Cubic VRh7 from first principles

This crystal was built from NbRh7 (Fm-3m) by replacing Nb by V.

Method
Structure relaxed by r2SCAN in our DFT code. Relaxed separately: the hybrid HSE06 (our DFT code) and PBEsol (our DFT code).

Computing times, on virtual CPUs of a shared AMD EPYC server
Method | k-points | One run
r2SCAN (our DFT code) | 9×9×9 | 39 s on 1 CPU
PBEsol (our DFT code) | 9×9×9 | 20 s on 1 CPU
SCAN (VASP) | 9×9×9 | not given
OFR2 (VASP) | 9×9×9 | not given
HSE06 (our DFT code) | 7×7×7 | 48 s on 6 CPUs
One run is the wall time to compute the 8-atom cell from scratch, at fixed geometry with those k-points, plus any analysis of its bands, orbitals and charges, which differs between methods.

The resistivity is only the part that phonons cause in a perfect, ordered crystal, by the Boltzmann equation with harmonic phonons and no thermal expansion. In tests, half of 74 compounds measured 1.1 to 2 times r2SCAN's value, or 1.2 to 2.1 times PBEsol's, in part from their defects. A quarter measured more, carbides often several times as much, and a few about a third less than was computed. HSE06 tends to make a metal's bands too wide and its moments too large, so a GGA is often nearer to measurement.

Properties
Property | Method and value
Formation energy (eV/atom) | r2SCAN gives −0.198, HSE06 gives −0.217, PBEsol gives −0.192
Volume per atom (Å³) | r2SCAN gives 13.58, HSE06 gives 13.35, PBEsol gives 13.37
Resistivity from phonons at 300 K (mean over directions), in μΩ cm | r2SCAN gives 11.8, PBEsol gives 10.4
Bulk modulus (GPa) | HSE06 gives 293, PBEsol gives 292

It has no band gap in r2SCAN, and the states at the Fermi level are mainly Rh d. It has none in HSE06 either. The tight-binding model GFN1-xTB disagrees on the bulk modulus, giving 195 GPa.

Stability
At 0 K, r2SCAN finds no imaginary vibration in a supercell of 64 atoms.

Structure
data_VRh7
_symmetry_space_group_name_H-M 'Fm-3m'
_symmetry_Int_Tables_number 225
_cell_length_a 7.574
_cell_length_b 7.574
_cell_length_c 7.574
_cell_angle_alpha 90
_cell_angle_beta 90
_cell_angle_gamma 90
loop_
_atom_site_label
_atom_site_fract_x
_atom_site_fract_y
_atom_site_fract_z
V1 0 0 0
Rh1 0 0 0.5
Rh2 0 0.25 0.25